Relaxed structures: La2Pd3AgP4

In La2Pd3AgP4, one Pd atom in 9 (4-fold site) was replaced by Cu, Pt or Au. All runs used one cell of 30 atoms, in which the atoms and the lattice relaxed.

La2Pd3AgP4 (C222), relaxed in r2SCAN (our DFT code):
{"group": "C222", "cell": {"a": 6.17, "b": 6.183, "c": 9.688}, "sites": [["Ag", "2b", 0, 0.5, 0], ["La", "4k", 0.25, 0.25, 0.2586], ["P", "2c", 0, 0.5, 0.5], ["P", "2d", 0, 0, 0.5], ["P", "4k", 0.25, 0.25, 0.8588], ["Pd", "2a", 0, 0, 0], ["Pd", "4k", 0.25, 0.25, 0.6082]]}

La2Pd3AgP4 (C222), relaxed in PBEsol (our DFT code):
{"group": "C222", "cell": {"a": 6.091, "b": 6.1, "c": 9.6}, "sites": [["Ag", "2b", 0, 0.5, 0], ["La", "4k", 0.25, 0.25, 0.2587], ["P", "2c", 0, 0.5, 0.5], ["P", "2d", 0, 0, 0.5], ["P", "4k", 0.25, 0.25, 0.8603], ["Pd", "2a", 0, 0, 0], ["Pd", "4k", 0.25, 0.25, 0.6108]]}

La2Pd3AgP4 (C222), relaxed in vdW-DF2 (VASP):
{"group": "C222", "cell": {"a": 6.419, "b": 6.423, "c": 10.006}, "sites": [["Ag", "2b", 0, 0.5, 0], ["La", "4k", 0.25, 0.25, 0.259], ["P", "2c", 0, 0.5, 0.5], ["P", "2d", 0, 0, 0.5], ["P", "4k", 0.25, 0.25, 0.8565], ["Pd", "2a", 0, 0, 0], ["Pd", "4k", 0.25, 0.25, 0.6079]]}

Cu substituting for Pd (4-fold site) in La2Pd3AgP4 (C222), 1 in 9, relaxed in r2SCAN (our DFT code):
{"group": "C222", "cell": {"a": 6.165, "b": 18.535, "c": 9.677}, "sites": [["Ag", "2b", 0, 0.5, 0], ["Ag", "4g", 0, 0.1673, 0], ["Cu", "2a", 0, 0, 0], ["La", "4k", 0.25, 0.25, 0.7429], ["La", "8l", 0.2489, 0.4162, 0.2589], ["P", "2c", 0, 0.5, 0.5], ["P", "2d", 0, 0, 0.5], ["P", "4h", 0, 0.1668, 0.5], ["P", "4h", 0, 0.3339, 0.5], ["P", "4k", 0.25, 0.25, 0.1417], ["P", "8l", 0.2412, 0.0808, 0.8604], ["Pd", "4g", 0, 0.3355, 0], ["Pd", "4k", 0.25, 0.25, 0.3934], ["Pd", "8l", 0.2484, 0.0831, 0.6087]]}

Cu substituting for Pd (4-fold site) in La2Pd3AgP4 (C222), 1 in 9, relaxed in PBEsol (our DFT code):
{"group": "C222", "cell": {"a": 6.083, "b": 18.292, "c": 9.585}, "sites": [["Ag", "2b", 0, 0.5, 0], ["Ag", "4g", 0, 0.167, 0], ["Cu", "2a", 0, 0, 0], ["La", "4k", 0.25, 0.25, 0.7427], ["La", "8l", 0.2495, 0.4164, 0.2585], ["P", "2c", 0, 0.5, 0.5], ["P", "2d", 0, 0, 0.5], ["P", "4h", 0, 0.1668, 0.5], ["P", "4h", 0, 0.3338, 0.5], ["P", "4k", 0.25, 0.25, 0.1399], ["P", "8l", 0.2427, 0.0813, 0.8617], ["Pd", "4g", 0, 0.335, 0], ["Pd", "4k", 0.25, 0.25, 0.3904], ["Pd", "8l", 0.2488, 0.0831, 0.6112]]}

Cu substituting for Pd (4-fold site) in La2Pd3AgP4 (C222), 1 in 9, relaxed in vdW-DF2 (VASP):
{"group": "C222", "cell": {"a": 6.41, "b": 19.254, "c": 10.006}, "sites": [["Ag", "2b", 0, 0.5, 0], ["Ag", "4g", 0, 0.168, 0], ["Cu", "2a", 0, 0, 0], ["La", "4k", 0.25, 0.25, 0.7419], ["La", "8l", 0.2479, 0.416, 0.2604], ["P", "2c", 0, 0.5, 0.5], ["P", "2d", 0, 0, 0.5], ["P", "4h", 0, 0.1669, 0.5], ["P", "4h", 0, 0.3341, 0.5], ["P", "4k", 0.25, 0.25, 0.1446], ["P", "8l", 0.2379, 0.08, 0.8581], ["Pd", "4g", 0, 0.3364, 0], ["Pd", "4k", 0.25, 0.25, 0.394], ["Pd", "8l", 0.248, 0.083, 0.6089]]}

Cu substituting for Pd (4-fold site) in La2Pd3AgP4 (C222), 1 in 9, relaxed in HSE06 (our DFT code):
{"group": "C222", "cell": {"a": 6.125, "b": 18.424, "c": 9.696}, "sites": [["Ag", "2b", 0, 0.5, 0], ["Ag", "4g", 0, 0.1668, 0], ["Cu", "2a", 0, 0, 0], ["La", "4k", 0.25, 0.25, 0.7424], ["La", "8l", 0.2491, 0.4161, 0.2597], ["P", "2c", 0, 0.5, 0.5], ["P", "2d", 0, 0, 0.5], ["P", "4h", 0, 0.1668, 0.5], ["P", "4h", 0, 0.3338, 0.5], ["P", "4k", 0.25, 0.25, 0.1426], ["P", "8l", 0.2439, 0.0817, 0.8587], ["Pd", "4g", 0, 0.3348, 0], ["Pd", "4k", 0.25, 0.25, 0.3936], ["Pd", "8l", 0.2486, 0.0832, 0.6082]]}

Pt substituting for Pd (4-fold site) in La2Pd3AgP4 (C222), 1 in 9, relaxed in r2SCAN (our DFT code):
{"group": "C222", "cell": {"a": 6.178, "b": 18.564, "c": 9.664}, "sites": [["Ag", "2b", 0, 0.5, 0], ["Ag", "4g", 0, 0.1692, 0], ["La", "4k", 0.25, 0.25, 0.7408], ["La", "8l", 0.2499, 0.4165, 0.2584], ["P", "2c", 0, 0.5, 0.5], ["P", "2d", 0, 0, 0.5], ["P", "4h", 0, 0.1665, 0.5], ["P", "4h", 0, 0.3338, 0.5], ["P", "4k", 0.25, 0.25, 0.1423], ["P", "8l", 0.2453, 0.0823, 0.861], ["Pd", "4g", 0, 0.3352, 0], ["Pd", "4k", 0.25, 0.25, 0.393], ["Pd", "8l", 0.2491, 0.0831, 0.6095], ["Pt", "2a", 0, 0, 0]]}

Pt substituting for Pd (4-fold site) in La2Pd3AgP4 (C222), 1 in 9, relaxed in PBEsol (our DFT code):
{"group": "C222", "cell": {"a": 6.096, "b": 18.31, "c": 9.586}, "sites": [["Ag", "2b", 0, 0.5, 0], ["Ag", "4g", 0, 0.1685, 0], ["La", "4k", 0.25, 0.25, 0.7409], ["La", "8l", 0.2497, 0.4165, 0.2586], ["P", "2c", 0, 0.5, 0.5], ["P", "2d", 0, 0, 0.5], ["P", "4h", 0, 0.1665, 0.5], ["P", "4h", 0, 0.3337, 0.5], ["P", "4k", 0.25, 0.25, 0.1405], ["P", "8l", 0.247, 0.0827, 0.8618], ["Pd", "4g", 0, 0.3344, 0], ["Pd", "4k", 0.25, 0.25, 0.3901], ["Pd", "8l", 0.2493, 0.0832, 0.6117], ["Pt", "2a", 0, 0, 0]]}

Pt substituting for Pd (4-fold site) in La2Pd3AgP4 (C222), 1 in 9, relaxed in vdW-DF2 (VASP):
{"group": "C222", "cell": {"a": 6.435, "b": 19.302, "c": 9.968}, "sites": [["Ag", "2b", 0, 0.5, 0], ["Ag", "4g", 0, 0.1704, 0], ["La", "4k", 0.25, 0.25, 0.7398], ["La", "8l", 0.2485, 0.0834, 0.2582], ["P", "2c", 0, 0.5, 0.5], ["P", "2d", 0, 0, 0.5], ["P", "4h", 0, 0.1664, 0.5], ["P", "4h", 0, 0.334, 0.5], ["P", "4k", 0.25, 0.25, 0.1451], ["P", "8l", 0.2442, 0.0823, 0.8594], ["Pd", "4g", 0, 0.3361, 0], ["Pd", "4k", 0.25, 0.25, 0.394], ["Pd", "8l", 0.2494, 0.083, 0.6096], ["Pt", "2a", 0, 0, 0]]}

Pt substituting for Pd (4-fold site) in La2Pd3AgP4 (C222), 1 in 9, relaxed in HSE06 (our DFT code):
{"group": "C222", "cell": {"a": 6.133, "b": 18.45, "c": 9.674}, "sites": [["Ag", "2b", 0, 0.5, 0], ["Ag", "4g", 0, 0.1688, 0], ["La", "4k", 0.25, 0.25, 0.7405], ["La", "8l", 0.2497, 0.4164, 0.259], ["P", "2c", 0, 0.5, 0.5], ["P", "2d", 0, 0, 0.5], ["P", "4h", 0, 0.1665, 0.5], ["P", "4h", 0, 0.3339, 0.5], ["P", "4k", 0.25, 0.25, 0.1428], ["P", "8l", 0.2455, 0.0823, 0.8605], ["Pd", "4g", 0, 0.3349, 0], ["Pd", "4k", 0.25, 0.25, 0.3929], ["Pd", "8l", 0.2489, 0.0831, 0.6096], ["Pt", "2a", 0, 0, 0]]}

Au substituting for Pd (4-fold site) in La2Pd3AgP4 (C222), 1 in 9, relaxed in r2SCAN (our DFT code):
{"group": "C222", "cell": {"a": 6.186, "b": 18.608, "c": 9.718}, "sites": [["Ag", "2b", 0, 0.5, 0], ["Ag", "4g", 0, 0.1691, 0], ["Au", "2a", 0, 0, 0], ["La", "4k", 0.25, 0.25, 0.7402], ["La", "8l", 0.2489, 0.4158, 0.2607], ["P", "2c", 0, 0.5, 0.5], ["P", "2d", 0, 0, 0.5], ["P", "4h", 0, 0.1668, 0.5], ["P", "4h", 0, 0.3334, 0.5], ["P", "4k", 0.25, 0.25, 0.1429], ["P", "8l", 0.2448, 0.4142, 0.8567], ["Pd", "4g", 0, 0.3329, 0], ["Pd", "4k", 0.25, 0.25, 0.3931], ["Pd", "8l", 0.2494, 0.0832, 0.6071]]}

Au substituting for Pd (4-fold site) in La2Pd3AgP4 (C222), 1 in 9, relaxed in PBEsol (our DFT code):
{"group": "C222", "cell": {"a": 6.106, "b": 18.367, "c": 9.622}, "sites": [["Ag", "2b", 0, 0.5, 0], ["Ag", "4g", 0, 0.1686, 0], ["Au", "2a", 0, 0, 0], ["La", "4k", 0.25, 0.25, 0.7402], ["La", "8l", 0.2493, 0.416, 0.2604], ["P", "2c", 0, 0.5, 0.5], ["P", "2d", 0, 0, 0.5], ["P", "4h", 0, 0.1668, 0.5], ["P", "4h", 0, 0.3333, 0.5], ["P", "4k", 0.25, 0.25, 0.141], ["P", "8l", 0.2439, 0.4139, 0.8583], ["Pd", "4g", 0, 0.3324, 0], ["Pd", "4k", 0.25, 0.25, 0.3903], ["Pd", "8l", 0.2496, 0.0832, 0.6096]]}

Au substituting for Pd (4-fold site) in La2Pd3AgP4 (C222), 1 in 9, relaxed in vdW-DF2 (VASP):
{"group": "C222", "cell": {"a": 6.44, "b": 19.337, "c": 10.049}, "sites": [["Ag", "2b", 0, 0.5, 0], ["Ag", "4g", 0, 0.1688, 0], ["Au", "2a", 0, 0, 0], ["La", "4k", 0.25, 0.25, 0.7389], ["La", "8l", 0.248, 0.4159, 0.262], ["P", "2c", 0, 0.5, 0.5], ["P", "2d", 0, 0, 0.5], ["P", "4h", 0, 0.1668, 0.5], ["P", "4h", 0, 0.3333, 0.5], ["P", "4k", 0.25, 0.25, 0.1452], ["P", "8l", 0.2415, 0.4132, 0.8536], ["Pd", "4g", 0, 0.332, 0], ["Pd", "4k", 0.25, 0.25, 0.3928], ["Pd", "8l", 0.2492, 0.0831, 0.6066]]}

Au substituting for Pd (4-fold site) in La2Pd3AgP4 (C222), 1 in 9, relaxed in HSE06 (our DFT code):
{"group": "C222", "cell": {"a": 6.143, "b": 18.495, "c": 9.728}, "sites": [["Ag", "2b", 0, 0.5, 0], ["Ag", "4g", 0, 0.1687, 0], ["Au", "2a", 0, 0, 0], ["La", "4k", 0.25, 0.25, 0.7402], ["La", "8l", 0.2485, 0.4157, 0.2613], ["P", "2c", 0, 0.5, 0.5], ["P", "2d", 0, 0, 0.5], ["P", "4h", 0, 0.1668, 0.5], ["P", "4h", 0, 0.3334, 0.5], ["P", "4k", 0.25, 0.25, 0.1435], ["P", "8l", 0.2451, 0.4143, 0.856], ["Pd", "4g", 0, 0.333, 0], ["Pd", "4k", 0.25, 0.25, 0.3935], ["Pd", "8l", 0.2492, 0.0832, 0.6071]]}
